Relaxed structures from a DFT study of Rh on Y's site in Y2O3 (Ia-3)

They can include metastable forms and reference structures, such as a clean host or a free molecule. Learned potentials proposed many of the starting structures, and made any amorphous part.

A periodic cell (O48RhY31, atomic moments summing to 1.9 μB), relaxed in r2SCAN:
80
Lattice="0 0 -10.6087 0 10.6087 0 10.6087 0 0" pbc="T T T"
Y 0.022 0.044 -10.601
Y 5.292 0.021 -10.576
Y 5.296 5.314 -10.606
Y 7.956 7.627 -10.602
Y 2.669 8.344 -10.573
O 3.837 1.427 -9.653
O 6.784 3.932 -9.57
O 1.49 6.718 -9.556
O 9.168 9.242 -9.566
O 9.562 1.509 -9.237
O 1.03 3.832 -9.24
O 6.322 6.83 -9.234
O 6.7 1.047 -9.114
O 3.915 4.27 -9.119
O 9.224 6.363 -9.101
O 4.192 9.234 -9.135
O 1.451 9.655 -9.023
Y 5.271 2.617 -8.322
Y 0.015 7.962 -8.282
Y 8.317 0 -7.959
Y 2.302 5.305 -7.959
Y 7.594 5.304 -7.959
Rh 2.889 10.607 -7.958
Y 0.016 2.646 -7.636
Y 5.27 7.992 -7.595
O 1.452 0.955 -6.895
O 4.195 1.378 -6.779
O 9.225 4.246 -6.817
O 3.915 6.34 -6.798
O 6.7 9.562 -6.804
O 6.322 3.78 -6.684
O 1.029 6.777 -6.678
O 9.562 9.1 -6.68
O 9.168 1.367 -6.352
O 1.491 3.891 -6.362
O 6.784 6.677 -6.348
O 3.835 9.185 -6.267
Y 2.67 2.265 -5.345
Y 7.956 2.982 -5.317
Y 5.296 5.296 -5.312
Y 10.605 5.289 -5.304
Y 2.646 7.601 -5.302
Y 7.952 8.291 -5.303
Y 0.023 10.564 -5.317
Y 5.293 10.589 -5.342
O 6.798 1.373 -4.273
O 3.804 3.904 -4.282
O 9.12 6.678 -4.258
O 1.493 9.214 -4.23
O 1.049 1.483 -3.972
O 9.554 3.804 -3.936
O 4.258 6.784 -3.918
O 6.353 9.113 -3.927
O 3.931 1.038 -3.836
O 6.681 4.255 -3.819
O 1.367 6.336 -3.806
O 9.243 9.566 -3.821
Y 5.304 2.646 -3.004
Y 0.001 7.953 -2.981
Y 2.318 0.001 -2.654
Y 7.61 -0.001 -2.655
Y 2.998 5.304 -2.655
Y 8.292 5.305 -2.655
Y 0.002 2.657 -2.329
Y 5.304 7.963 -2.305
O 9.243 1.044 -1.489
O 1.367 4.274 -1.503
O 6.681 6.354 -1.49
O 3.93 9.57 -1.472
O 6.353 1.496 -1.382
O 4.259 3.826 -1.391
O 9.555 6.804 -1.373
O 1.05 9.125 -1.337
O 1.492 1.394 -1.078
O 9.119 3.931 -1.052
O 3.803 6.705 -1.027
O 6.797 9.236 -1.036
Y 7.952 2.318 -0.005
Y 2.646 3.007 -0.007
Y 10.604 5.319 -0.005

A periodic cell (O48RhY31, charge +2, atomic moments summing to 1.9 μB), relaxed in r2SCAN:
80
Lattice="0 0 -10.6087 0 10.6087 0 10.6087 0 0" pbc="T T T"
Y 0.025 0.058 -10.603
Y 7.971 7.63 -10.602
Y 2.681 8.328 -10.591
O 6.786 3.934 -9.554
O 9.199 9.249 -9.559
O 1.495 6.73 -9.55
O 3.483 1.261 -9.37
O 9.553 1.503 -9.232
O 1.02 3.851 -9.242
O 6.311 6.836 -9.235
O 6.65 1.061 -9.123
O 3.915 4.204 -9.116
O 9.225 6.379 -9.095
O 4.256 9.293 -9.125
O 1.593 9.663 -8.979
Y 5.311 2.656 -8.277
Y 0.017 7.952 -8.274
Rh 3.028 0.001 -7.959
Y 8.307 0 -7.959
Y 2.305 5.304 -7.959
Y 7.616 5.304 -7.958
Y 0.017 2.657 -7.644
Y 5.311 7.953 -7.641
O 1.593 0.948 -6.939
O 4.256 1.315 -6.793
O 9.225 4.23 -6.821
O 3.915 6.404 -6.802
O 6.65 9.549 -6.795
O 6.312 3.773 -6.682
O 1.019 6.758 -6.676
O 9.552 9.106 -6.686
O 3.48 9.347 -6.55
O 9.199 1.36 -6.359
O 1.495 3.88 -6.367
O 6.786 6.675 -6.364
Y 5.342 0.003 -5.295
Y 2.68 2.281 -5.327
Y 7.971 2.979 -5.315
Y 5.302 5.314 -5.303
Y 10.595 5.276 -5.303
Y 2.587 7.581 -5.298
Y 7.96 8.279 -5.305
Y 0.025 10.551 -5.315
O 6.788 1.354 -4.295
O 3.813 3.914 -4.28
O 9.123 6.678 -4.255
O 1.512 9.215 -4.232
O 1.064 1.486 -3.991
O 9.551 3.796 -3.936
O 4.242 6.814 -3.936
O 6.348 9.113 -3.926
O 3.942 1.03 -3.849
O 6.68 4.251 -3.827
O 1.373 6.339 -3.819
O 9.255 9.572 -3.827
Y 5.303 2.66 -3.002
Y -0.001 7.951 -2.971
Y 2.325 0 -2.655
Y 7.629 -0.001 -2.654
Y 2.999 5.304 -2.655
Y 8.288 5.305 -2.654
Y 0 2.658 -2.338
Y 5.303 7.949 -2.307
O 9.255 1.038 -1.482
O 1.373 4.271 -1.489
O 6.679 6.358 -1.482
O 3.942 9.579 -1.461
O 6.348 1.496 -1.383
O 4.242 3.796 -1.372
O 9.551 6.813 -1.373
O 1.065 9.123 -1.317
O 1.512 1.394 -1.077
O 9.123 3.932 -1.055
O 3.812 6.695 -1.029
O 6.789 9.255 -1.014
Y 7.96 2.33 -0.004
Y 2.587 3.027 -0.012
Y 5.302 5.295 -0.007
Y 10.594 5.332 -0.006
Y 5.342 10.606 -0.014

A periodic cell (O48RhY31, charge +4, atomic moments summing to 2 μB), relaxed in r2SCAN:
80
Lattice="0 0 -10.6087 0 10.6087 0 10.6087 0 0" pbc="T T T"
Y 0.013 0.064 -10.604
Y 7.963 2.338 -10.607
Y 10.594 5.347 -10.608
Y 7.967 7.643 -10.593
Y 2.69 8.319 -10.585
O 6.783 3.934 -9.559
O 9.215 9.25 -9.556
O 1.494 6.756 -9.541
O 3.459 1.245 -9.359
O 9.553 1.5 -9.235
O 1.022 3.866 -9.249
O 6.297 6.85 -9.239
O 6.641 1.058 -9.125
O 3.914 4.195 -9.119
O 9.218 6.378 -9.095
O 4.22 9.351 -9.073
O 1.605 9.706 -8.926
Y 5.324 2.669 -8.291
Y 10.606 7.935 -8.258
Rh 3.041 0 -7.959
Y 8.299 0.001 -7.958
Y 2.312 5.307 -7.96
Y 7.618 5.303 -7.959
Y 10.604 2.675 -7.66
Y 5.322 7.936 -7.626
O 1.605 0.902 -6.991
O 4.219 1.258 -6.845
O 9.22 4.233 -6.82
O 3.912 6.409 -6.797
O 6.641 9.549 -6.798
O 6.298 3.758 -6.678
O 1.02 6.743 -6.669
O 9.552 9.109 -6.684
O 3.458 9.365 -6.56
O 9.217 1.36 -6.359
O 1.495 3.852 -6.38
O 6.785 6.674 -6.362
Y 2.69 2.29 -5.332
Y 7.968 2.966 -5.325
Y 5.303 5.311 -5.303
Y 10.597 5.264 -5.309
Y 2.585 7.568 -5.297
Y 7.964 8.271 -5.311
Y 0.011 10.541 -5.314
Y 5.359 10.594 -5.279
O 6.789 1.345 -4.299
O 3.803 3.907 -4.288
O 9.13 6.673 -4.253
O 1.523 9.216 -4.234
O 1.071 1.493 -4.003
O 3.941 1.026 -3.865
O 9.549 3.79 -3.934
O 4.244 6.815 -3.934
O 6.352 9.108 -3.927
O 6.68 4.248 -3.828
O 1.379 6.338 -3.816
O 9.263 9.565 -3.82
Y 5.304 2.657 -3.003
Y 0.003 7.948 -2.962
Y 3.005 5.305 -2.654
Y 8.28 5.307 -2.654
Y 2.342 10.608 -2.655
Y 7.635 10.607 -2.654
Y 0.003 2.664 -2.347
Y 5.306 7.952 -2.305
O 9.265 1.042 -1.49
O 1.379 4.269 -1.494
O 6.682 6.362 -1.482
O 6.352 1.501 -1.384
O 4.244 3.797 -1.375
O 9.55 6.821 -1.373
O 3.941 9.583 -1.447
O 1.071 9.115 -1.305
O 1.526 1.391 -1.072
O 9.129 3.937 -1.055
O 3.806 6.705 -1.023
O 6.789 9.265 -1.009
Y 5.354 0.016 -0.032
Y 2.586 3.042 -0.012
Y 5.303 5.302 -0.007

A periodic cell (O48RhY31, charge -2), relaxed in r2SCAN:
80
Lattice="0 0 -10.6087 0 10.6087 0 10.6087 0 0" pbc="T T T"
Y 5.283 5.338 -10.597
Y 10.59 5.301 -10.597
Y 7.961 7.616 -10.595
Y 2.609 8.335 -10.589
Y 5.25 10.607 -10.517
O 4.004 1.568 -9.814
O 6.798 3.955 -9.583
O 1.481 6.682 -9.585
O 9.112 9.237 -9.579
O 9.552 1.508 -9.253
O 1.305 9.702 -9.25
O 1.029 3.797 -9.239
O 6.344 6.833 -9.217
O 6.709 1.029 -9.09
O 3.906 4.317 -9.123
O 9.247 6.37 -9.11
O 4.103 9.032 -9.104
Y 5.267 2.632 -8.323
Y 0.094 8.032 -8.278
Y 2.28 5.288 -7.966
Y 7.627 5.32 -7.953
Y 8.323 10.595 -7.963
Rh 2.633 9.802 -7.704
Y 0.067 2.55 -7.625
Y 5.268 7.985 -7.551
O 1.436 0.842 -6.799
O 9.27 4.208 -6.839
O 3.901 6.322 -6.799
O 6.719 9.57 -6.808
O 6.41 3.87 -6.712
O 0.977 6.691 -6.699
O 9.544 9.075 -6.679
O 4.495 1.742 -6.508
O 9.15 1.352 -6.352
O 1.511 3.836 -6.367
O 6.782 6.685 -6.328
O 3.967 9.215 -6.113
Y 5.35 0.073 -5.351
Y 2.71 2.217 -5.367
Y 2.605 7.65 -5.39
Y 7.956 2.987 -5.339
Y 0.005 5.246 -5.32
Y 5.277 5.274 -5.323
Y 7.947 8.293 -5.293
Y 0.063 10.533 -5.339
O 3.785 3.908 -4.257
O 9.11 6.645 -4.277
O 6.852 1.4 -4.218
O 1.489 9.195 -4.211
O 1.041 1.462 -3.943
O 9.541 3.791 -3.938
O 4.258 6.795 -3.941
O 6.366 9.125 -3.913
O 3.943 1.025 -3.775
O 6.671 4.257 -3.821
O 1.366 6.327 -3.849
O 9.229 9.529 -3.793
Y 5.298 2.648 -2.985
Y 10.606 7.928 -3.005
Y 2.999 5.325 -2.68
Y 8.282 5.296 -2.66
Y 2.31 10.603 -2.652
Y 7.598 10.596 -2.637
Y 0.001 2.651 -2.337
Y 5.283 7.974 -2.318
O 9.204 1.079 -1.525
O 1.356 4.288 -1.525
O 6.672 6.355 -1.501
O 6.332 1.466 -1.36
O 4.272 3.87 -1.405
O 9.553 6.784 -1.383
O 1.009 9.115 -1.403
O 3.914 9.566 -1.449
O 1.476 1.401 -1.086
O 9.101 3.926 -1.052
O 3.794 6.711 -1.046
O 6.782 9.217 -1.022
Y 10.582 0.027 -0.049
Y 7.926 2.311 -0.003
Y 2.667 3.008 -0.025

A periodic cell (O48RhY31, charge -2, atomic moments summing to 2 μB), relaxed in r2SCAN:
80
Lattice="0 0 -10.6087 0 10.6087 0 10.6087 0 0" pbc="T T T"
Y 5.289 5.314 -10.596
Y 7.947 7.606 -10.596
Y 2.667 8.329 -10.575
Y 5.274 10.592 -10.555
O 3.959 1.506 -9.775
O 6.788 3.92 -9.584
O 1.495 6.679 -9.573
O 9.1 9.223 -9.573
O 4.383 8.95 -9.333
O 9.562 1.498 -9.242
O 1.03 3.814 -9.243
O 6.374 6.768 -9.209
O 1.309 9.552 -9.188
O 6.713 1.029 -9.111
O 3.908 4.29 -9.116
O 9.246 6.338 -9.117
Y 5.25 2.595 -8.324
Y 0.031 7.971 -8.289
Y 2.289 5.293 -7.96
Y 7.604 5.297 -7.959
Y 8.311 10.6 -7.962
Y 0.016 2.63 -7.622
Y 5.285 7.985 -7.6
Rh 2.679 10.088 -7.621
O 1.33 1.086 -6.781
O 9.234 4.249 -6.799
O 3.903 6.332 -6.807
O 6.708 9.572 -6.806
O 6.372 3.836 -6.704
O 0.996 6.736 -6.686
O 9.553 9.092 -6.687
O 4.4 1.638 -6.557
O 9.104 1.364 -6.349
O 1.495 3.919 -6.345
O 6.788 6.682 -6.336
O 3.956 9.137 -6.134
Y 2.673 2.268 -5.359
Y 0.054 10.571 -5.355
Y 5.318 0.04 -5.334
Y 7.946 2.989 -5.319
Y 5.283 5.289 -5.327
Y 10.603 5.283 -5.306
Y 2.622 7.616 -5.336
Y 7.948 8.301 -5.305
O 3.792 3.922 -4.261
O 9.102 6.671 -4.256
O 6.819 1.391 -4.243
O 1.487 9.207 -4.232
O 1.037 1.467 -3.929
O 9.548 3.799 -3.925
O 4.258 6.786 -3.932
O 6.365 9.117 -3.918
O 3.925 1.04 -3.784
O 6.67 4.266 -3.822
O 1.362 6.338 -3.817
O 9.237 9.558 -3.817
Y 5.298 2.645 -2.991
Y 10.606 7.956 -2.995
Y 2.996 5.312 -2.663
Y 8.285 5.295 -2.652
Y 2.306 10.601 -2.655
Y 7.612 10.604 -2.65
Y 10.604 2.639 -2.323
Y 5.29 7.967 -2.316
O 9.228 1.042 -1.5
O 1.361 4.268 -1.523
O 6.673 6.341 -1.494
O 3.917 9.565 -1.504
O 6.362 1.488 -1.393
O 4.265 3.842 -1.399
O 9.55 6.793 -1.382
O 1.028 9.116 -1.389
O 1.478 1.387 -1.061
O 3.797 6.686 -1.05
O 6.814 9.212 -1.062
O 9.112 3.923 -1.045
Y 0.005 0.004 -0.003
Y 7.937 2.303 -0.006
Y 2.664 2.99 -0.007
Y 0.001 5.308 -0.007

A periodic cell (O48RhY31, charge -4), relaxed in r2SCAN:
80
Lattice="0 0 -10.6087 0 10.6087 0 10.6087 0 0" pbc="T T T"
Y 5.282 5.332 -10.588
Y 10.593 5.327 -10.605
Y 7.932 7.619 -10.57
Y 2.726 8.374 -10.442
O 4.011 1.556 -9.836
O 6.792 3.925 -9.582
O 1.468 6.669 -9.643
O 9.101 9.234 -9.575
O 4.661 8.928 -9.511
O 9.56 1.507 -9.249
O 1.024 3.828 -9.243
O 6.37 6.735 -9.197
O 1.312 9.646 -9.192
O 6.724 1.056 -9.118
O 3.899 4.307 -9.119
O 9.228 6.328 -9.12
Y 5.253 2.61 -8.328
Y 0.114 8.018 -8.244
Y 2.272 5.344 -7.964
Y 8.296 10.6 -7.962
Y 7.598 5.317 -7.944
Y 0.011 2.644 -7.614
Y 5.168 8.009 -7.623
Rh 2.564 9.421 -7.581
O 9.22 4.243 -6.778
O 3.902 6.225 -6.752
O 6.674 9.587 -6.822
O 1.319 1.206 -6.746
O 6.382 3.854 -6.7
O 0.875 6.629 -6.686
O 9.493 9.081 -6.699
O 4.448 1.718 -6.524
O 9.095 1.35 -6.363
O 1.504 3.947 -6.335
O 6.772 6.695 -6.328
O 3.974 9.125 -6.049
Y 0.171 10.504 -5.465
Y 5.297 0.055 -5.352
Y 2.667 2.281 -5.373
Y 2.549 7.619 -5.418
Y 7.936 2.976 -5.334
Y 10.589 5.247 -5.276
Y 5.28 5.309 -5.301
Y 7.923 8.31 -5.312
O 6.812 1.398 -4.25
O 3.784 3.941 -4.232
O 9.077 6.664 -4.245
O 1.488 9.184 -4.174
O 1.043 1.45 -3.92
O 9.518 3.768 -3.909
O 4.267 6.793 -3.901
O 6.364 9.137 -3.924
O 3.92 1.048 -3.779
O 6.674 4.255 -3.802
O 1.33 6.328 -3.8
O 9.254 9.552 -3.842
Y 5.284 2.655 -3.002
Y 10.597 7.967 -2.978
Y 7.647 0.007 -2.694
Y 2.995 5.348 -2.656
Y 8.276 5.3 -2.644
Y 2.297 10.594 -2.644
Y 0.012 2.628 -2.329
Y 5.282 7.991 -2.306
O 9.242 1.056 -1.511
O 1.358 4.27 -1.526
O 6.665 6.351 -1.487
O 3.929 9.597 -1.517
O 6.409 1.527 -1.423
O 4.264 3.86 -1.399
O 9.525 6.801 -1.372
O 1.032 9.113 -1.365
O 1.484 1.396 -1.053
O 9.108 3.927 -1.053
O 6.873 9.237 -1.116
O 3.797 6.707 -1.029
Y 5.324 0.033 -0.008
Y 7.957 2.315 -0.006
Y 2.661 3.01 -0.006
Y 0.011 10.605 0

A periodic cell (O48RhY31, charge -3, atomic moments summing to 0.9 μB), relaxed in r2SCAN:
80
Lattice="0 0 -10.6087 0 10.6087 0 10.6087 0 0" pbc="T T T"
Y 5.279 5.33 -10.592
Y 10.593 5.309 -10.6
Y 7.953 7.609 -10.584
Y 5.275 10.604 -10.558
Y 2.657 8.345 -10.547
O 4.003 1.554 -9.825
O 6.788 3.933 -9.582
O 1.483 6.668 -9.611
O 9.105 9.228 -9.575
O 4.379 8.978 -9.313
O 9.554 1.5 -9.249
O 1.025 3.808 -9.241
O 6.365 6.779 -9.209
O 1.304 9.636 -9.23
O 6.711 1.033 -9.103
O 3.9 4.304 -9.121
O 9.239 6.341 -9.115
Y 5.255 2.611 -8.325
Y 0.105 8.014 -8.26
Y 2.273 5.304 -7.964
Y 7.61 5.311 -7.952
Y 8.309 10.595 -7.964
Y 0.025 2.605 -7.614
Y 5.249 7.985 -7.577
Rh 2.638 9.562 -7.649
O 1.329 1.084 -6.751
O 9.233 4.232 -6.798
O 3.904 6.278 -6.791
O 6.704 9.573 -6.813
O 6.386 3.859 -6.706
O 0.926 6.653 -6.691
O 9.53 9.084 -6.685
O 4.46 1.719 -6.519
O 9.095 1.354 -6.354
O 1.501 3.902 -6.347
O 6.783 6.684 -6.327
O 3.999 9.133 -6.063
Y 5.322 0.062 -5.352
Y 2.672 2.246 -5.375
Y 2.574 7.63 -5.409
Y 0.085 10.551 -5.381
Y 7.935 2.984 -5.332
Y 10.598 5.245 -5.294
Y 5.27 5.287 -5.316
Y 7.939 8.302 -5.301
O 9.09 6.655 -4.258
O 6.825 1.396 -4.229
O 3.781 3.922 -4.248
O 1.479 9.198 -4.213
O 1.033 1.46 -3.916
O 9.524 3.777 -3.918
O 4.258 6.785 -3.924
O 6.367 9.126 -3.917
O 3.926 1.033 -3.784
O 6.664 4.256 -3.81
O 1.346 6.331 -3.823
O 9.232 9.545 -3.811
Y 5.283 2.646 -2.991
Y 10.598 7.949 -2.999
Y 2.992 5.329 -2.672
Y 8.276 5.294 -2.651
Y 2.299 10.598 -2.655
Y 7.609 10.602 -2.655
Y -0.001 2.636 -2.323
Y 5.281 7.974 -2.321
O 9.217 1.059 -1.511
O 1.354 4.274 -1.524
O 6.667 6.347 -1.494
O 3.917 9.572 -1.497
O 6.363 1.492 -1.389
O 4.263 3.862 -1.402
O 9.543 6.789 -1.381
O 1.02 9.112 -1.396
O 1.477 1.391 -1.065
O 6.814 9.216 -1.057
O 9.099 3.924 -1.046
O 3.795 6.701 -1.046
Y 10.602 0.005 -0.019
Y 7.934 2.305 -0.001
Y 2.661 3.002 -0.014

A periodic cell (O48RhY31, charge -1, atomic moments summing to 1 μB), relaxed in r2SCAN:
80
Lattice="0 0 -10.6087 0 10.6087 0 10.6087 0 0" pbc="T T T"
Y 0.046 0.042 -10.603
Y 2.635 2.976 -10.594
Y 0.01 5.332 -10.605
Y 5.295 5.316 -10.597
Y 7.962 7.609 -10.587
Y 2.711 8.352 -10.573
Y 5.339 10.537 -10.579
O 3.867 1.34 -9.686
O 6.789 3.911 -9.581
O 1.513 6.738 -9.559
O 9.161 9.239 -9.57
O 4.444 8.923 -9.375
O 9.559 1.514 -9.243
O 1.017 3.848 -9.236
O 6.397 6.742 -9.217
O 6.708 1.032 -9.118
O 3.909 4.24 -9.123
O 9.268 6.371 -9.086
O 1.448 9.735 -9.104
Y 5.292 2.621 -8.342
Y 0.059 8.011 -8.298
Rh 2.715 0.545 -8.143
Y 2.295 5.303 -7.958
Y 7.62 5.292 -7.964
Y 8.323 10.605 -7.963
Y 0.023 2.624 -7.63
Y 5.27 7.973 -7.599
O 1.333 0.957 -6.757
O 4.107 1.514 -6.812
O 9.239 4.236 -6.807
O 3.916 6.279 -6.803
O 6.714 9.569 -6.825
O 6.34 3.758 -6.696
O 1.037 6.789 -6.685
O 9.569 9.097 -6.68
O 1.482 3.904 -6.354
O 9.125 1.364 -6.346
O 6.803 6.65 -6.339
O 3.993 9.041 -6.12
Y 5.265 10.583 -5.383
Y 2.632 2.284 -5.315
Y 7.961 2.98 -5.311
Y 5.298 5.274 -5.317
Y 10.601 5.302 -5.314
Y 2.674 7.583 -5.29
Y 7.941 8.288 -5.313
Y 10.598 10.567 -5.284
O 6.792 1.376 -4.282
O 3.802 3.893 -4.268
O 9.113 6.675 -4.258
O 1.481 9.201 -4.245
O 3.921 1.039 -3.859
O 1.025 1.481 -3.934
O 9.564 3.81 -3.93
O 4.278 6.733 -3.906
O 6.35 9.121 -3.943
O 6.682 4.245 -3.811
O 1.366 6.311 -3.788
O 9.226 9.541 -3.806
Y 5.3 2.625 -3.002
Y 0.008 7.947 -2.98
Y 8.294 5.3 -2.651
Y 2.317 10.595 -2.668
Y 7.605 10.606 -2.672
Y 3.007 5.284 -2.639
Y 10.607 2.658 -2.314
Y 5.307 7.948 -2.325
O 9.235 1.056 -1.513
O 1.377 4.259 -1.477
O 6.681 6.339 -1.489
O 3.944 9.573 -1.53
O 6.356 1.475 -1.391
O 4.264 3.796 -1.374
O 9.556 6.8 -1.371
O 1.049 9.128 -1.367
O 1.5 1.392 -1.09
O 6.839 9.207 -1.073
O 9.12 3.94 -1.037
O 3.802 6.683 -1.047
Y 7.951 2.302 -0.019

A periodic cell (O48RhY31, charge +1, atomic moments summing to 1 μB), relaxed in r2SCAN:
80
Lattice="0 0 -10.6087 0 10.6087 0 10.6087 0 0" pbc="T T T"
Y 0.037 0.05 -10.591
Y 5.302 0.02 -10.601
Y 2.611 3.006 -10.606
Y 7.963 7.633 -10.601
Y 2.672 8.339 -10.58
O 6.786 3.934 -9.562
O 1.496 6.719 -9.555
O 9.188 9.248 -9.561
O 3.614 1.297 -9.445
O 9.558 1.503 -9.231
O 1.026 3.838 -9.24
O 6.311 6.836 -9.234
O 6.666 1.058 -9.121
O 3.917 4.234 -9.119
O 9.224 6.376 -9.099
O 4.241 9.27 -9.13
O 1.549 9.652 -9.005
Y 5.288 2.641 -8.296
Y 0.03 7.967 -8.281
Rh 3.033 0 -7.96
Y 8.307 0 -7.959
Y 2.307 5.305 -7.959
Y 7.61 5.304 -7.959
Y 0.03 2.642 -7.637
Y 5.288 7.968 -7.622
O 1.548 0.958 -6.913
O 4.241 1.338 -6.788
O 9.225 4.233 -6.818
O 3.917 6.375 -6.798
O 6.666 9.551 -6.798
O 6.311 3.774 -6.684
O 1.026 6.771 -6.678
O 9.558 9.105 -6.687
O 3.612 9.313 -6.474
O 9.188 1.36 -6.357
O 1.497 3.891 -6.363
O 6.786 6.675 -6.356
Y 2.672 2.27 -5.337
Y 7.963 2.975 -5.318
Y 5.299 5.308 -5.305
Y 10.599 5.282 -5.305
Y 2.611 7.603 -5.312
Y 7.959 8.286 -5.305
Y 0.038 10.559 -5.328
Y 5.303 10.589 -5.317
O 6.782 1.356 -4.29
O 3.81 3.912 -4.279
O 9.121 6.678 -4.257
O 1.501 9.214 -4.228
O 1.056 1.487 -3.984
O 9.55 3.8 -3.937
O 4.245 6.811 -3.935
O 6.343 9.109 -3.929
O 3.932 1.031 -3.845
O 6.681 4.251 -3.823
O 1.373 6.342 -3.82
O 9.247 9.57 -3.828
Y 5.3 2.652 -3.008
Y 10.607 7.953 -2.976
Y 2.316 0.001 -2.655
Y 7.619 0 -2.654
Y 2.993 5.304 -2.655
Y 8.291 5.305 -2.655
Y -0.001 2.656 -2.333
Y 5.301 7.957 -2.301
O 9.247 1.039 -1.481
O 1.372 4.268 -1.488
O 6.681 6.358 -1.486
O 3.932 9.578 -1.465
O 6.344 1.5 -1.38
O 4.245 3.798 -1.374
O 9.551 6.809 -1.372
O 1.057 9.122 -1.325
O 1.5 1.395 -1.081
O 9.121 3.931 -1.053
O 3.809 6.697 -1.031
O 6.782 9.253 -1.019
Y 7.96 2.323 -0.004
Y 5.298 5.302 -0.004
Y 10.599 5.327 -0.003

A periodic cell (O48RhY31, charge +3, atomic moments summing to 2.8 μB), relaxed in r2SCAN:
80
Lattice="0 0 -10.6087 0 10.6087 0 10.6087 0 0" pbc="T T T"
Y 7.972 7.634 -10.603
Y 2.681 8.329 -10.596
O 6.783 3.938 -9.554
O 9.21 9.248 -9.555
O 1.494 6.754 -9.54
O 3.479 1.266 -9.367
O 9.552 1.502 -9.238
O 1.018 3.864 -9.246
O 6.301 6.849 -9.236
O 6.649 1.064 -9.125
O 3.915 4.203 -9.12
O 9.218 6.376 -9.094
O 4.227 9.36 -9.074
O 1.608 9.7 -8.939
Y 5.326 2.675 -8.296
Y 10.605 7.934 -8.261
Rh 3.042 0.002 -7.959
Y 8.31 0 -7.959
Y 2.305 5.304 -7.959
Y 7.615 5.304 -7.958
Y 10.605 2.676 -7.657
Y 5.325 7.934 -7.623
O 1.607 0.912 -6.981
O 4.228 1.249 -6.843
O 9.218 4.233 -6.823
O 3.914 6.406 -6.798
O 6.649 9.545 -6.793
O 6.301 3.759 -6.682
O 1.017 6.744 -6.672
O 9.552 9.106 -6.68
O 3.474 9.342 -6.554
O 9.21 1.36 -6.363
O 1.494 3.855 -6.377
O 6.782 6.672 -6.363
Y 2.681 2.281 -5.321
Y 7.972 2.974 -5.314
Y 5.298 5.309 -5.298
Y 10.593 5.268 -5.297
Y 2.579 7.569 -5.289
Y 7.968 8.269 -5.302
Y 0.009 10.545 -5.297
Y 5.368 10.596 -5.269
O 6.794 1.347 -4.294
O 3.802 3.902 -4.287
O 9.127 6.673 -4.255
O 1.516 9.215 -4.23
O 1.075 1.489 -4.002
O 3.949 1.028 -3.862
O 9.545 3.793 -3.936
O 4.242 6.808 -3.933
O 6.354 9.111 -3.924
O 6.675 4.247 -3.829
O 1.371 6.335 -3.818
O 9.259 9.566 -3.822
Y 5.303 2.664 -3.001
Y 0.001 7.942 -2.964
Y 2.334 0 -2.654
Y 2.997 5.304 -2.655
Y 8.284 5.305 -2.654
Y 7.642 10.608 -2.654
Y 0.002 2.667 -2.345
Y 5.303 7.945 -2.308
O 9.259 1.044 -1.488
O 1.372 4.275 -1.49
O 6.675 6.361 -1.48
O 6.353 1.498 -1.385
O 4.242 3.801 -1.376
O 9.545 6.817 -1.372
O 3.949 9.581 -1.448
O 1.075 9.12 -1.307
O 1.515 1.395 -1.079
O 9.127 3.935 -1.055
O 3.801 6.707 -1.022
O 6.794 9.262 -1.015
Y 5.367 0.013 -0.04
Y 0.009 0.064 -0.012
Y 7.968 2.34 -0.008
Y 2.58 3.039 -0.021
Y 5.298 5.301 -0.011
Y 10.594 5.34 -0.011

A periodic cell (O48RhY31, charge +3, net moment 3 μB), relaxed in HSE06:
80
Lattice="0 0 -10.6087 0 10.6087 0 10.6087 0 0" pbc="T T T"
Y 7.941 2.284 -10.598
Y 2.671 3.018 -10.538
O 9.315 9.383 -9.848
O 3.853 1.395 -9.573
O 6.824 3.908 -9.58
O 1.484 6.756 -9.567
O 9.848 1.29 -9.386
O 6.354 6.813 -9.254
O 1.225 9.844 -9.319
O 1.036 3.854 -9.216
O 4.164 9.128 -9.233
O 6.756 1.044 -9.127
O 3.92 4.258 -9.116
O 9.23 6.442 -9.131
Y 5.335 2.672 -8.291
Y 0.014 7.943 -8.327
Y 7.618 5.325 -7.957
Y 3.016 0.073 -7.939
Y 2.318 5.335 -7.939
Y 8.322 10.591 -7.945
Y 0.072 2.673 -7.593
Y 5.283 7.954 -7.622
O 1.393 1.038 -6.757
O 9.249 4.252 -6.816
O 3.914 6.367 -6.783
O 9.565 9.124 -6.758
O 6.698 9.578 -6.827
O 4.258 1.495 -6.69
O 6.367 3.828 -6.696
O 1.03 6.825 -6.703
O 9.127 1.378 -6.447
O 1.494 3.921 -6.352
O 6.779 6.692 -6.369
O 3.794 9.251 -6.359
Y 5.303 -0.001 -5.306
Y 10.607 0.001 -5.306
Y 2.672 2.319 -5.276
Y 7.953 2.987 -5.326
Y 5.302 5.303 -5.308
Y 10.607 5.305 -5.307
Y 2.654 7.62 -5.286
Y 7.935 8.289 -5.34
O 6.811 1.356 -4.256
O 9.111 6.688 -4.26
O 3.827 3.915 -4.244
O 1.478 9.23 -4.168
O 1.043 1.485 -3.854
O 9.577 3.784 -3.912
O 4.241 6.779 -3.918
O 6.349 9.112 -3.923
O 9.213 9.568 -3.856
O 3.908 1.032 -3.786
O 6.692 4.242 -3.832
O 1.356 6.355 -3.799
Y 5.325 2.655 -2.992
Y 10.536 7.935 -3.02
Y 2.284 0.015 -2.67
Y 2.987 5.284 -2.656
Y 8.288 5.271 -2.674
Y 7.591 10.537 -2.676
Y 10.59 2.665 -2.287
Y 5.269 7.936 -2.322
O 1.377 4.164 -1.483
O 6.687 6.351 -1.499
O 3.85 9.566 -1.486
O 6.441 1.479 -1.381
O 4.251 3.795 -1.36
O 9.568 6.755 -1.398
O 9.381 0.764 -1.295
O 0.758 9.318 -1.227
O 9.123 3.853 -1.045
O 3.783 6.699 -1.033
O 6.754 9.213 -1.042
O 1.292 1.225 -0.766
Y 7.935 7.59 -0.074
Rh -0.001 0 -0.002
Y -0.001 5.305 -0.003
Y 5.304 5.304 -0.003
Y 2.665 8.324 -0.018
Y 5.304 10.607 -0.001
